Crystal record: MgAuIn (F-43m)

The starting structure is a calculated one, made by putting other elements into a structure from the Materials Project or the Crystallography Open Database and relaxing it with the learned potential PET-OMat.

The geometry is from r2SCAN (our DFT code, 500 eV cutoff) under symmetry constraints. Values from the hybrid HSE06 (our DFT code) follow a separate relaxation.

Computing times, on virtual CPUs of a shared AMD EPYC server
Method | k-points | One run
r2SCAN (our DFT code) | 11×11×11 | 23 s on 1 CPU
MS2 (GPAW) | 11×11×11 | not given
HSE06 (our DFT code) | 9×9×9 | 42 s on 4 CPUs
RPA@r2SCAN (VASP) | n/a | not given
One run is the wall time to compute the 3-atom cell from scratch, at fixed geometry with those k-points, plus any analysis of its bands, orbitals and charges, which differs between methods. The RPA's time for a cell covers about twenty starts of its program, on the primitive cell and several k-meshes, which count as one run.

The plasma energy is the unscreened one, from the bands' slopes on the Fermi surface, which was sampled on a fine grid of its own, and not on the k-mesh. It is not the plasmon's energy, which is shifted by transitions between bands. Among metals that have been measured, Drude fits to optical data mostly come within 10% of such values for simple and noble metals. They are up to about 40% lower for transition metals and their compounds, and lower still for strongly correlated ones. Spin-orbit coupling can matter with Au: in tests on metals with 5d elements, it lowered the plasma energy by 5% typically and 17% at most. The resistivity is only the part that phonons cause in a perfect, ordered crystal, by the Boltzmann equation with harmonic phonons and no thermal expansion. ABINIT's is scaled to our DFT code's PBEsol plasma energy. In tests, half of 74 compounds measured 1.1 to 2 times r2SCAN's value, or 1.2 to 2.1 times PBEsol's, in part from their defects. A quarter measured more, carbides often several times as much, and a few about a third less than was computed. Spin-orbit coupling is left out, and can matter with Au: in tests with Ta, W, Re, Ir and Pt, leaving it out put the resistivity 4 to 36% low. HSE06 tends to make a metal's bands too wide and its moments too large, so a GGA is often nearer to measurement.

Property | Method and value
Formation energy (eV/atom) | r2SCAN gives −0.462, HSE06 gives −0.416
Volume per atom (Å³) | r2SCAN gives 22.40, HSE06 gives 22.60
Resistivity from phonons at 300 K (mean over directions), in μΩ cm | r2SCAN gives 6.11
Drude plasma energy (mean over directions), in eV | r2SCAN gives 7.60

It has no band gap in r2SCAN, and the states at the Fermi level are mainly In p. It has none in HSE06 either.

At 0 K, r2SCAN finds no imaginary vibration in a supercell of 192 atoms, though the machine-learned potential PET-OMat-S finds almost no stiffness against one strain. The RPA's numerical error is about 5 meV per atom in a crystal with a clear gap and 15 in one without, or at times three times that, so it doesn't resolve smaller differences. In RPA@r2SCAN (VASP), at the r2SCAN geometry, this crystal's formation energy from the elements is −0.378 eV/atom.

The crystal is cubic (F-43m). Its primitive cell in POSCAR format:
MgAuIn
1.0
0 3.2268 3.2268
3.2268 0 3.2268
3.2268 3.2268 0
Mg In Au
1 1 1
Direct
0 0 0
0.5 0.5 0.5
0.75 0.75 0.75